WTiMoS6 (P3m1)

The starting structure is that of MoS2 (R3m), with 1/3 of the Mo replaced by Ti and 1/3 of the Mo replaced by W in one ordered arrangement.

Method
The geometry is from r2SCAN+D3(BJ) (VASP, 450 eV cutoff) under symmetry constraints.

Computing times, on virtual CPUs of a shared Intel Xeon server
Method | k-points | One run
r2SCAN+D3(BJ) (VASP) | 11×11×2 | not given
r2SCAN+D3(BJ) (GPAW) | 11×11×2 | 2.6 min on 8 CPUs
r2SCAN (GPAW) | 11×11×2 | 3.3 min on 6 CPUs
One run is the wall time to compute the 9-atom cell from scratch, at fixed geometry with those k-points, plus any analysis of its bands, orbitals and charges, which differs between methods.

The formation energy's elemental references include the S8 molecule. The density of states is a broadened average over interpolated bands, and can be 20% or more from the value at the Fermi level itself.

Structure
The crystal is trigonal (P3m1). Its primitive cell in JSON:
{"lattice_angstrom": [[1.6088, -2.7865, 0.0], [-3.2175, 0.0, 0.0], [0.0, 0.0, -18.2152]], "species": ["S", "S", "S", "S", "S", "S", "Ti", "Mo", "W"], "fractional": [[0.0, 0.0, 0.4182], [0.0, 0.0, 0.2488], [0.6667, 0.3333, 0.0822], [0.6667, 0.3333, 0.9151], [0.3333, 0.6667, 0.7516], [0.3333, 0.6667, 0.5829], [0.0, 0.0, 0.9985], [0.6667, 0.3333, 0.6671], [0.3333, 0.6667, 0.3335]]}

Stability
At 0 K, local-orbital rev-vdW-DF2 in the program CP2K finds no imaginary vibration at the zone centre.

Properties
Property | r2SCAN+D3(BJ)
Formation energy (eV/atom) | −1.135
Density of states within 0.4 eV of E_F (states/eV per atom) | 0.18

The tight-binding model GFN1-xTB disagrees on the density of states within 0.4 eV of E_F, giving 0.38 states/eV per atom.